Relaxed structures: HfAu2

In HfAu2, every Hf atom was replaced by Y or Zr. Each began in the structure of HfAu2, and the atoms and the lattice relaxed within its symmetry.

HfAu2 (I4/mmm), relaxed in LDA (Quantum ESPRESSO):
{"group": "I4/mmm", "cell": {"a": 3.492, "c": 8.585}, "sites": [["Au", "4e", 0, 0, 0.3321], ["Hf", "2a", 0, 0, 0]]}

HfAu2 (I4/mmm), relaxed in r2SCAN+rVV10 (VASP):
{"group": "I4/mmm", "cell": {"a": 3.536, "c": 8.686}, "sites": [["Au", "4e", 0, 0, 0.3327], ["Hf", "2a", 0, 0, 0]]}

HfAu2 (I4/mmm), relaxed in rev-vdW-DF2 (CP2K):
{"group": "I4/mmm", "cell": {"a": 3.551, "c": 8.707}, "sites": [["Au", "4e", 0, 0, 0.3328], ["Hf", "2a", 0, 0, 0]]}

YAu2 (I4/mmm), relaxed in LDA (Quantum ESPRESSO):
{"group": "I4/mmm", "cell": {"a": 3.643, "c": 8.853}, "sites": [["Au", "4e", 0, 0, 0.3335], ["Y", "2a", 0, 0, 0]]}

YAu2 (I4/mmm), relaxed in rev-vdW-DF2 (CP2K):
{"group": "I4/mmm", "cell": {"a": 3.713, "c": 9.016}, "sites": [["Au", "4e", 0, 0, 0.3344], ["Y", "2a", 0, 0, 0]]}

ZrAu2 (I4/mmm), relaxed in LDA (Quantum ESPRESSO):
{"group": "I4/mmm", "cell": {"a": 3.513, "c": 8.655}, "sites": [["Au", "4e", 0, 0, 0.3313], ["Zr", "2a", 0, 0, 0]]}

ZrAu2 (I4/mmm), relaxed in r2SCAN+rVV10 (VASP):
{"group": "I4/mmm", "cell": {"a": 3.562, "c": 8.781}, "sites": [["Au", "4e", 0, 0, 0.3316], ["Zr", "2a", 0, 0, 0]]}

ZrAu2 (I4/mmm), relaxed in rev-vdW-DF2 (CP2K):
{"group": "I4/mmm", "cell": {"a": 3.575, "c": 8.801}, "sites": [["Au", "4e", 0, 0, 0.3317], ["Zr", "2a", 0, 0, 0]]}

YAu2 (I4/mmm), held on the lattice of HfAu2, relaxed in PBEsol (VASP):
{"group": "I4/mmm", "cell": {"a": 3.518, "c": 8.658}, "sites": [["Au", "4e", 0, 0, 0.3325], ["Y", "2a", 0, 0, 0]]}

YAu2 (I4/mmm), held on the lattice of HfAu2, relaxed in LDA (Quantum ESPRESSO):
{"group": "I4/mmm", "cell": {"a": 3.492, "c": 8.585}, "sites": [["Au", "4e", 0, 0, 0.3323], ["Y", "2a", 0, 0, 0]]}

YAu2 (I4/mmm), held on the lattice of HfAu2, relaxed in rev-vdW-DF2 (CP2K):
{"group": "I4/mmm", "cell": {"a": 3.552, "c": 8.706}, "sites": [["Au", "4e", 0, 0, 0.3328], ["Y", "2a", 0, 0, 0]]}
